Crystal record: Zr6NiZn (Pm-3)

Zr6NiZn was derived from Ta6NiZn (Pm-3; itself made from Zr3Au by substitution) by replacing Ta by Zr.

How was it computed?
Structure relaxed by PBEsol in the program GPAW. Also run on that structure: LAK (VASP). Relaxed separately: the machine-learned potential PET-OMat-S and PBE (VASP).

Computing times, on virtual CPUs of a shared server
Method | k-points | One run
PBEsol (GPAW) | 7×7×7 | 12 min on 2 CPUs
PBE (VASP) | 7×7×7 | not given
LAK (VASP) | 7×7×7 | not given
PET-OMat-S | n/a | under 1 s on 1 CPU
One run is the wall time to compute the 8-atom cell from scratch, at fixed geometry with those k-points, plus any analysis of its bands, orbitals and charges, which differs between methods.

The density of states is a broadened average over interpolated bands, and can be 20% or more from the value at the Fermi level itself. The properties listed below are for a state with no moment on Ni.

Where are the atoms?
The crystal is cubic (Pm-3). Its primitive cell in fractional coordinates:
a, b, c = 5.364, 5.364, 5.364 Å; α, β, γ = 90°, 90°, 90°
Ni 0.5 0.5 0.5
Zn 0 0 0
Zr 0.5 0.2538 0
Zr 0.5 0.7462 0
Zr 0.2538 0 0.5
Zr 0.7462 0 0.5
Zr 0 0.5 0.2538
Zr 0 0.5 0.7462

What does the calculation predict?
Formation energy (eV/atom): PBEsol gives −0.111, PET-OMat-S gives −0.090
Volume per atom (Å³): PBEsol gives 19.30, PET-OMat-S gives 20.25, PBE gives 20.24
Bulk modulus (GPa): PET-OMat-S gives 94
Density of states at E_F (states/eV per atom): PBEsol gives 1.28, LAK gives 1.14, PBE gives 1.33

It has no band gap in PBEsol, and the states at the Fermi level are mainly Zr d.

What is known of its stability?
At 0 K, PET-OMat-S finds it unstable, with imaginary vibration in a supercell of 64 atoms (down to 37i cm⁻¹).